Crystal record: Mg6AuSb (Amm2)

This crystal was derived from Mg6CuSb (Amm2) by replacing Cu by Au.

How was it computed?
r2SCAN: meta-GGA DFT (our DFT code), gave the structure
PET-OMat-S: machine-learned potential, relaxed for itself

Computing times, on virtual CPUs of a shared Intel Xeon (Granite Rapids) server
Method | k-points | One run
r2SCAN (our DFT code) | 8×7×7 | 4.4 min on 2 CPUs
r2SCAN (VASP) | 8×7×7 | not given
r2SCAN+SOC (our DFT code) | 8×7×7 | 9.4 min on 2 CPUs
PET-OMat-S | n/a | under 1 s on 1 CPU
One run is the wall time to compute the 8-atom cell from scratch, at fixed geometry with those k-points, plus any analysis of its bands, orbitals and charges, which differs between methods.

The density of states is a broadened average over interpolated bands, and can be 20% or more from the value at the Fermi level itself.

Where are the atoms?
The crystal is orthorhombic (Amm2). Its primitive cell in extended XYZ format, in Å:
8
Lattice="4.9816 0 0 0 -3.0592 -5.7327 0 3.0592 -5.7327" pbc="T T T"
Mg 0 -1.534 -4.765
Mg 0 1.534 -4.765
Mg 0 0 -7.674
Mg 2.491 -1.61 -6.894
Mg 2.491 1.61 -6.894
Mg 2.491 0 -9.572
Au 0 0 -1.211
Sb 2.491 0 -4.087

What does the calculation predict?
Property | Method and value
Formation energy (eV/atom) | r2SCAN gives −0.200, PET-OMat-S gives −0.205
Volume per atom (Å³) | r2SCAN gives 21.84, PET-OMat-S gives 22.15
Bulk modulus (GPa) | PET-OMat-S gives 41
Density of states at E_F (states/eV per atom) | r2SCAN gives 0.29

It has no band gap in r2SCAN. With 10×10×10 k-points in place of 8×7×7, r2SCAN gives a density of states at E_F of 0.32 states/eV per atom.

What is known of its stability?
At 0 K, PET-OMat-S finds no imaginary vibration in a supercell of 64 atoms.